Relaxed structures: Ge3Si7C2

One point defect at a time was put into Ge3Si7C2: Ge-on-Si antisite (site 1 of 7); C interstitial; O interstitial. The perfect cell has 36 atoms. Its lattice was held, and the atoms relaxed.

Ge3Si7C2 (P3m1), relaxed in r2SCAN+D3(BJ):
{"group": "P3m1", "cell": {"a": 3.621, "c": 18.129}, "sites": [["C", "1b", "1/3", "2/3", 0.0422], ["C", "1c", "2/3", "1/3", 0.1776], ["Ge", "1c", "2/3", "1/3", 0.0086], ["Ge", "1c", "2/3", "1/3", 0.6423], ["Ge", "1c", "2/3", "1/3", 0.874], ["Si", "1b", "1/3", "2/3", 0.1464], ["Si", "1b", "1/3", "2/3", 0.3342], ["Si", "1b", "1/3", "2/3", 0.463], ["Si", "1b", "1/3", "2/3", 0.6941], ["Si", "1b", "1/3", "2/3", 0.8226], ["Si", "1c", "2/3", "1/3", 0.2836], ["Si", "1c", "2/3", "1/3", 0.5115]]}

A neutral Ge-on-Si antisite (site 1 of 7) in Ge3Si7C2 (P3m1), 36-atom cell, relaxed in r2SCAN:
{"group": "P31m", "cell": {"a": 6.295, "c": 18.198}, "sites": [["C", "1a", 0, 0, 0.9575], ["C", "2b", "1/3", "2/3", 0.9571], ["C", "3c", 0, 0.6671, 0.8222], ["Ge", "1a", 0, 0, 0.1785], ["Ge", "3c", 0, 0.6619, 0.1252], ["Ge", "3c", 0, 0.6651, 0.3582], ["Ge", "3c", 0, 0.6662, 0.9907], ["Si", "1a", 0, 0, 0.3085], ["Si", "1a", 0, 0, 0.5368], ["Si", "1a", 0, 0, 0.6657], ["Si", "1a", 0, 0, 0.8534], ["Si", "2b", "1/3", "2/3", 0.1773], ["Si", "2b", "1/3", "2/3", 0.3059], ["Si", "2b", "1/3", "2/3", 0.5375], ["Si", "2b", "1/3", "2/3", 0.6662], ["Si", "2b", "1/3", "2/3", 0.8532], ["Si", "3c", 0, 0.6659, 0.489], ["Si", "3c", 0, 0.667, 0.7164]]}

A neutral Ge-on-Si antisite (site 1 of 7) in Ge3Si7C2 (P3m1), 36-atom cell, relaxed in PBEsol:
{"group": "P31m", "cell": {"a": 6.263, "c": 18.196}, "sites": [["C", "1a", 0, 0, 0.9569], ["C", "2b", "1/3", "2/3", 0.9565], ["C", "3c", 0, 0.6672, 0.8234], ["Ge", "1a", 0, 0, 0.1783], ["Ge", "3c", 0, 0.6615, 0.1231], ["Ge", "3c", 0, 0.6649, 0.3591], ["Ge", "3c", 0, 0.6662, 0.9883], ["Si", "1a", 0, 0, 0.3079], ["Si", "1a", 0, 0, 0.5381], ["Si", "1a", 0, 0, 0.6665], ["Si", "1a", 0, 0, 0.8527], ["Si", "2b", "1/3", "2/3", 0.1774], ["Si", "2b", "1/3", "2/3", 0.3053], ["Si", "2b", "1/3", "2/3", 0.5389], ["Si", "2b", "1/3", "2/3", 0.6672], ["Si", "2b", "1/3", "2/3", 0.8525], ["Si", "3c", 0, 0.6658, 0.4894], ["Si", "3c", 0, 0.6671, 0.7181]]}

A neutral Ge-on-Si antisite (site 1 of 7) in Ge3Si7C2 (P3m1), 36-atom cell, relaxed in r2SCAN+D3(BJ):
{"group": "P31m", "cell": {"a": 6.271, "c": 18.129}, "sites": [["C", "1a", 0, 0, 0.9577], ["C", "2b", "1/3", "2/3", 0.9573], ["C", "3c", 0, 0.6671, 0.8222], ["Ge", "1a", 0, 0, 0.1786], ["Ge", "3c", 0, 0.662, 0.1251], ["Ge", "3c", 0, 0.6651, 0.3583], ["Ge", "3c", 0, 0.6662, 0.9908], ["Si", "1a", 0, 0, 0.3085], ["Si", "1a", 0, 0, 0.5368], ["Si", "1a", 0, 0, 0.6655], ["Si", "1a", 0, 0, 0.8534], ["Si", "2b", "1/3", "2/3", 0.1774], ["Si", "2b", "1/3", "2/3", 0.3059], ["Si", "2b", "1/3", "2/3", 0.5375], ["Si", "2b", "1/3", "2/3", 0.6661], ["Si", "2b", "1/3", "2/3", 0.8532], ["Si", "3c", 0, 0.6659, 0.4889], ["Si", "3c", 0, 0.667, 0.7163]]}

A neutral C interstitial in Ge3Si7C2 (P3m1), 36-atom cell, relaxed in r2SCAN (doubtful: the cells may differ in a second way, such as a distortion that only some of them made, so their differences needn't come from the stated change):
37
Lattice="0 6.295 0 -5.4516 -3.1475 0 0 0 18.1982" pbc="T T T"
C -3.596 2.971 0.003
Ge -3.666 2.457 1.921
Ge -1.876 -0.896 2.326
Ge -0.033 2.258 2.331
Si -5.389 1.289 3.088
Si -1.957 1.281 3.108
Si -3.678 -1.969 3.302
Si -5.416 1.179 5.468
Si -1.857 1.175 5.502
Si -3.636 -2.01 5.643
Ge -1.773 -0.934 6.491
Ge -0.03 2.236 6.487
Ge -3.646 2.168 6.553
Si -5.433 -0.953 8.934
Si -3.623 2.118 8.924
Si -1.729 5.293 8.94
Si -3.595 -2.06 9.742
Si -1.792 1.106 9.817
Si -5.385 1.103 9.957
Si -3.56 4.115 12.096
Si -1.8 1.052 12.18
Si -5.289 1.064 12.393
Si -5.369 -1.151 13.05
Si -1.794 5.21 13.027
Si -3.449 2.17 13.359
C -0.026 1.761 14.944
C -1.902 5.116 14.923
C -3.076 2.642 15.207
Si -1.042 0.311 15.641
Si -1.233 3.303 15.556
Si -3.687 -1.891 15.666
Ge -3.439 1.539 16.944
C -0.673 3.689 17.251
C -1.527 0.612 17.353
C -3.763 -1.964 17.612
Ge -0.159 2 18.111
Ge -1.864 5.07 18.11

A neutral C interstitial in Ge3Si7C2 (P3m1), 36-atom cell, relaxed in PBEsol (doubtful: the cells may differ in a second way, such as a distortion that only some of them made, so their differences needn't come from the stated change):
37
Lattice="0 6.2629 0 -5.4238 -3.1314 0 0 0 18.1961" pbc="T T T"
Ge -3.638 2.453 1.872
Ge -1.866 -0.895 2.32
Ge -0.023 2.241 2.322
Si -5.334 1.293 3.076
Si -1.961 1.284 3.107
Si -3.654 -1.983 3.319
Si -5.376 1.17 5.441
Si -1.841 1.167 5.486
Si -3.609 -2.01 5.654
Ge -1.746 -0.93 6.499
Ge -0.028 2.228 6.497
Ge -3.623 2.14 6.573
Si -5.407 -0.937 8.936
Si -3.612 2.095 8.932
Si -1.706 5.261 8.939
Si -3.574 -2.05 9.739
Si -1.78 1.098 9.83
Si -5.359 1.097 9.999
Si -3.548 4.073 12.084
Si -1.807 1.045 12.184
Si -5.258 1.061 12.416
Si -1.799 5.177 13.036
Si -5.344 -1.151 13.052
Si -3.435 2.159 13.392
C -0.028 1.762 14.941
C -1.912 5.091 14.927
C -3.081 2.62 15.226
Si -1.23 3.28 15.549
Si -1.03 0.31 15.641
Si -3.674 -1.866 15.664
Ge -3.519 1.491 16.926
C -0.589 3.715 17.226
C -1.53 0.633 17.348
C -3.72 -1.948 17.605
Ge -0.155 1.995 18.093
Ge -1.835 5.065 18.093
C -3.61 2.957 18.172

A neutral C interstitial in Ge3Si7C2 (P3m1), 36-atom cell, relaxed in r2SCAN+D3(BJ) (doubtful: the cells may differ in a second way, such as a distortion that only some of them made, so their differences needn't come from the stated change):
37
Lattice="0 6.271 0 -5.4308 -3.1355 0 0 0 18.1294" pbc="T T T"
C -3.595 2.953 -0.001
Ge -3.651 2.445 1.906
Ge -1.867 -0.893 2.319
Ge -0.03 2.248 2.323
Si -5.362 1.284 3.077
Si -1.951 1.277 3.098
Si -3.662 -1.967 3.293
Si -5.392 1.172 5.443
Si -1.847 1.169 5.479
Si -3.619 -2.004 5.624
Ge -1.761 -0.932 6.469
Ge -3.629 2.157 6.531
Ge -0.028 2.227 6.465
Si -5.413 -0.947 8.898
Si -3.61 2.108 8.89
Si -1.72 5.272 8.904
Si -3.581 -2.052 9.703
Si -1.784 1.101 9.78
Si -5.364 1.099 9.925
Si -3.548 4.096 12.045
Si -1.798 1.049 12.132
Si -5.269 1.061 12.346
Si -5.35 -1.146 12.997
Si -1.791 5.19 12.976
Si -3.44 2.162 13.313
C -0.027 1.76 14.886
C -1.899 5.098 14.867
C -3.075 2.63 15.154
Si -1.229 3.29 15.497
Si -3.675 -1.877 15.607
Si -1.036 0.311 15.584
Ge -3.463 1.517 16.874
C -0.645 3.687 17.183
C -1.519 0.615 17.29
C -3.74 -1.953 17.547
Ge -0.155 1.993 18.044
Ge -1.85 5.058 18.044

A neutral O interstitial in Ge3Si7C2 (P3m1), 36-atom cell, relaxed in r2SCAN (doubtful: the cells may differ in a second way, such as a distortion that only some of them made, so their differences needn't come from the stated change):
37
Lattice="0 6.295 0 -5.4516 -3.1475 0 0 0 18.1982" pbc="T T T"
Ge -5.385 -1.114 2.317
Ge -3.545 2.073 2.317
Ge -1.764 5.215 2.272
Si -5.388 1.012 3.175
Si -1.754 1.003 3.275
Si -3.563 4.165 3.275
Si -5.45 1.048 5.52
Si -1.812 1.044 5.628
Si -3.627 4.195 5.628
Ge -5.45 -1.013 6.537
Ge -3.665 2.079 6.537
Ge -1.786 5.228 6.534
Si -3.741 2.091 8.94
Si -0.047 2.194 8.94
Si -1.813 5.244 8.918
Si -3.68 -2.069 9.721
Si -1.865 1.074 9.721
Si -0.073 4.239 10
Si -3.753 -2.037 12.045
Si -1.93 1.121 12.045
Si -0.187 4.304 12.446
Si -0.103 2.08 13.052
Si -3.67 2.197 13.052
Si -2.132 -0.867 13.156
C -5.415 -1.352 14.942
C -3.354 2.218 14.942
C -2.706 -0.536 14.95
Si -4.302 0.385 15.394
Si -1.746 1.183 15.548
Si -3.714 4.068 15.548
O -0.657 4.576 16.97
C -4.909 0.736 17.221
C -1.713 1.09 17.44
C -3.617 4.086 17.44
Ge -1.984 -0.953 17.997
Ge -5.306 -1.209 18.067
Ge -3.424 2.052 18.067

A neutral O interstitial in Ge3Si7C2 (P3m1), 36-atom cell, relaxed in PBEsol (doubtful: the cells may differ in a second way, such as a distortion that only some of them made, so their differences needn't come from the stated change):
37
Lattice="0 6.2629 0 -5.4238 -3.1314 0 0 0 18.1961" pbc="T T T"
Ge -5.36 -1.116 2.287
Ge -3.522 2.068 2.287
Ge -1.762 5.193 2.25
Si -5.359 1.006 3.158
Si -1.747 0.999 3.285
Si -3.547 4.145 3.285
Si -5.42 1.042 5.486
Si -1.801 1.038 5.628
Si -3.607 4.172 5.628
Ge -5.42 -0.997 6.555
Ge -3.654 2.061 6.555
Ge -1.763 5.193 6.55
Si -1.767 5.195 8.928
Si -3.735 2.06 8.952
Si -0.036 2.204 8.952
Si -3.649 -2.064 9.715
Si -1.844 1.06 9.715
Si -0.059 4.209 10.081
Si -3.725 -2.026 12.033
Si -1.916 1.107 12.033
Si -0.181 4.28 12.52
Si -0.099 2.05 13.072
Si -3.633 2.192 13.072
Si -2.123 -0.862 13.179
C -5.389 -1.384 14.95
C -2.698 -0.53 14.959
C -3.304 2.228 14.95
Si -4.309 0.4 15.351
Si -1.738 1.165 15.539
Si -3.686 4.054 15.539
O -0.673 4.564 16.939
C -4.913 0.749 17.188
C -1.713 1.086 17.433
C -3.605 4.072 17.433
Ge -5.293 -1.194 18.031
Ge -2.006 -0.929 17.982
Ge -3.42 2.05 18.031

A neutral O interstitial in Ge3Si7C2 (P3m1), 36-atom cell, relaxed in r2SCAN+D3(BJ) (doubtful: the cells may differ in a second way, such as a distortion that only some of them made, so their differences needn't come from the stated change):
37
Lattice="0 6.271 0 -5.4308 -3.1355 0 0 0 18.1294" pbc="T T T"
Ge -5.364 -1.111 2.307
Ge -3.53 2.066 2.307
Ge -1.756 5.195 2.257
Si -5.367 1.008 3.161
Si -1.747 0.997 3.264
Si -3.547 4.15 3.264
Si -5.429 1.044 5.494
Si -1.804 1.038 5.607
Si -3.612 4.179 5.607
Ge -5.429 -1.008 6.513
Ge -3.652 2.07 6.513
Ge -1.777 5.206 6.513
Si -3.729 2.08 8.905
Si -0.045 2.189 8.905
Si -1.801 5.221 8.884
Si -3.664 -2.062 9.681
Si -1.856 1.069 9.681
Si -0.071 4.222 9.973
Si -3.738 -2.028 11.995
Si -1.923 1.115 11.995
Si -0.187 4.289 12.405
Si -0.104 2.071 13.003
Si -3.656 2.19 13.003
Si -2.123 -0.865 13.109
C -5.396 -1.348 14.888
C -2.693 -0.535 14.897
C -3.341 2.212 14.888
Si -4.289 0.386 15.334
Si -1.739 1.177 15.49
Si -3.699 4.053 15.49
O -0.659 4.561 16.896
C -4.891 0.733 17.157
C -1.708 1.087 17.377
C -3.606 4.071 17.377
Ge -1.98 -0.947 17.927
Ge -5.29 -1.202 18
Ge -3.414 2.047 18
